Zn4GaGe (Pmmm)

This crystal was built from Zn4GaAl (Pmmm) by replacing Al by Ge.

Method
We optimised the atoms and lattice with plane-wave r2SCAN, keeping the symmetry. For comparison we relaxed it with PBEsol.

Computing times, on virtual CPUs of a shared AMD EPYC server
Method | k-points | One run
r2SCAN | 14×10×5 | 44 s on 1 CPU
PBEsol | 14×10×5 | 29 s on 1 CPU
r2SCAN+SOC | 14×10×5 | 57 s on 2 CPUs
HSE06 | 11×8×4 | 48 s on 4 CPUs
One run is the wall time to compute the 6-atom cell from scratch, at fixed geometry with those k-points, plus any analysis of its bands, orbitals and charges, which differs between methods.

A machine-learned potential finds that this structure, once disturbed, distorts and gains at least 10 meV per atom. The plasma energy is the unscreened one, from the bands' slopes on the Fermi surface, which was sampled on a fine grid of its own, and not on the k-mesh. It is not the plasmon's energy, which is shifted by transitions between bands. Among metals that have been measured, Drude fits to optical data mostly come within 10% of such values for simple and noble metals. They are up to about 40% lower for transition metals and their compounds, and lower still for strongly correlated ones. The mean over directions is a root mean square. The product ρλ of resistivity and mean free path follows from the Fermi surface alone, which was sampled on a fine grid of its own, and not on the k-mesh. It assumes one mean free path λ for all electrons, and gives neither ρ nor λ by itself. The smaller it is, the less resistivity a thin film's or wire's surfaces add. As a guide to real films it is rough: among metals that have been measured, fits to resistivity against thickness match it for some, and are larger for most, at times tenfold. The mean over directions is a harmonic one.

Structure
The crystal is orthorhombic (Pmmm). Its primitive cell in extended XYZ format, in Å:
6
Lattice="3.0603 0 0 0 3.9638 0 0 0 7.8353" pbc="T T T"
Ge 1.53 1.982 3.918
Zn 0 0 2.606
Zn 0 0 5.229
Zn 1.53 1.982 1.282
Zn 1.53 1.982 6.553
Ga 0 0 0

Stability
At 0 K, PBEsol finds almost no stiffness against one strain. In r2SCAN it is unstable against its elements.

Properties
Property | r2SCAN | PBEsol
Formation energy (eV/atom) | 0.158 | 0.096
Volume per atom (Å³) | 15.84 | 15.55
Drude plasma energy (mean over directions), in eV | 9.73 | 9.79
Resistivity times mean free path, ρλ (mean over directions), in 10⁻¹⁶ Ω m² | 7.52 | 7.14

It has no band gap in r2SCAN. It has none in HSE06 either. The machine-learned potential PET-OMat-S disagrees on the volume per atom, giving 17.07 Å³.